Crystal record: HfPtNi4 (F-43m)

The starting structure is a calculated one from the Open Quantum Materials Database.

PBEsol: plane-wave DFT (VASP), gave the structure
SevenNet-0: machine-learned potential, relaxed for itself
r2SCAN: meta-GGA DFT (GPAW), at the PBEsol geometry
SCAN+rVV10: meta-GGA DFT (VASP), at the PBEsol geometry

Computing times, on virtual CPUs of a shared Intel Xeon server
Method | k-points | One run
PBEsol (VASP) | 10×10×10 | not given
r2SCAN (GPAW) | 10×10×10 | 2.2 min on 8 CPUs
SCAN+rVV10 (VASP) | 10×10×10 | not given
SevenNet-0 | n/a | under 1 s on 1 CPU
PBEsol+DMFT (w2dynamics) | 8×8×8 | not given
One run is the wall time to compute the 6-atom cell from scratch, at fixed geometry with those k-points, plus any analysis of its bands, orbitals and charges, which differs between methods. DMFT's k-points and times are for primitive cells, which can have fewer atoms, and one run covers its bands and all the iterations of its loop.

The properties listed below are for a state with no moment on Ni. SCAN+rVV10 is the meta-GGA SCAN with nonlocal correlation for dispersion forces. The density of states is a broadened average over interpolated bands, and can be 20% or more from the value at the Fermi level itself.

The crystal is cubic (F-43m). Its primitive cell in JSON:
{"lattice_angstrom": [[0.0, 3.3336, 3.3336], [3.3336, 0.0, 3.3336], [3.3336, 3.3336, 0.0]], "species": ["Ni", "Ni", "Ni", "Ni", "Hf", "Pt"], "fractional": [[0.3757, 0.8728, 0.3757], [0.3757, 0.3757, 0.8728], [0.3757, 0.3757, 0.3757], [0.8728, 0.3757, 0.3757], [0.0, 0.0, 0.0], [0.75, 0.75, 0.75]]}

Property | Method and value
Formation energy (eV/atom) | PBEsol gives −0.546, SevenNet-0 gives −0.558
Volume per atom (Å³) | PBEsol gives 12.35, SevenNet-0 gives 12.83
Bulk modulus (GPa) | SevenNet-0 gives 210
Density of states within 0.4 eV of E_F (states/eV per atom) | PBEsol gives 1.10, r2SCAN gives 0.95, SCAN+rVV10 gives 0.93

It has no band gap in PBEsol, and the states at the Fermi level are mainly Ni d. Dynamical mean-field theory (PBEsol+DMFT in w2dynamics; U = 8.5 eV and J = 0.93 eV on Ni d) describes the paramagnet at 600 K. Such results depend on U and J. The paramagnet is a Fermi liquid. It has a mass enhancement of 1.5 and no large unscreened d moment.

At 0 K, SevenNet-0 finds no imaginary vibration in a supercell of 48 atoms.